Trigonal AgVO2 from first principles

AgVO2 was built from InVO2 (R-3m) by replacing In by Ag.

We optimised the atoms and lattice with plane-wave PBEsol in our DFT code, keeping the symmetry. For comparison we relaxed it with r2SCAN (our DFT code) and BEEF-vdW (VASP).

Computing times, on virtual CPUs of a shared AMD EPYC server
Method | k-points | One run
PBEsol (our DFT code) | 15×15×15 | 61 s on 1 CPU
BEEF-vdW (VASP) | 15×15×15 | not given
r2SCAN (our DFT code) | 15×15×15 | 74 s on 1 CPU
HSE06 (VASP) | 8×8×8 | not given
PBEsol+DMFT (w2dynamics) | 16×16×16 | not given
One run is the wall time to compute the 4-atom cell from scratch, at fixed geometry with those k-points, plus any analysis of its bands, orbitals and charges, which differs between methods. DMFT's k-points and times are for primitive cells, which can have fewer atoms, and one run covers its bands and all the iterations of its loop.

The Fermi velocity is from interpolated bands, which at times puts it 10 to 20% too low. BEEF-vdW is a GGA with nonlocal correlation for dispersion forces, fitted with surface chemistry in mind. The density of states is a broadened average over interpolated bands, and can be 20% or more from the value at the Fermi level itself. The spins were started parallel, and another order may lie lower.

Formation energy (eV/atom): PBEsol gives −1.577, r2SCAN gives −1.743, BEEF-vdW gives −1.593
Spin moment per atom (μB): PBEsol gives 0.28, r2SCAN gives 0.31, BEEF-vdW gives 0.30
Volume per atom (Å³): PBEsol gives 12.42, r2SCAN gives 12.65, BEEF-vdW gives 14.07
Bulk modulus (GPa): PBEsol gives 51, r2SCAN gives 60
Density of states at E_F (states/eV per atom): PBEsol gives 0.41, r2SCAN gives 0.45, BEEF-vdW gives 0.43
Shear modulus (GPa): PBEsol gives 36, r2SCAN gives 29
Highest phonon at Γ (cm⁻¹): PBEsol gives 597, r2SCAN gives 596
Mean Fermi velocity (10⁵ m/s): PBEsol gives 3.0, r2SCAN gives 2.5, BEEF-vdW gives 2.6

It has no band gap in PBEsol, and the states at the Fermi level are mainly V d. The hybrid HSE12 in our DFT code has no result, as its electronic state failed the program's own checks. The hybrid HSE06 in our DFT code has no result, as it relaxes the crystal to another structure. Dynamical mean-field theory (PBEsol+DMFT in w2dynamics; U = 5.8 eV and J = 0.64 eV on V d; a static U of 8 eV on O p) describes the paramagnet at 600 K. Such results depend on U and J, and some true Mott insulators stay metals. The paramagnet is a Fermi liquid. It has a mass enhancement of 1.9 and unscreened d moments of up to 0.8 μB.

At 0 K, PBEsol finds no imaginary vibration at the zone centre.

Trigonal, R-3m (No. 166, hexagonal axes), with a = 2.820 Å, c = 21.641 Å
O 6c (0, 0, 0.1184)
V 3b (0, 0, 1/2)
Ag 3a (0, 0, 0)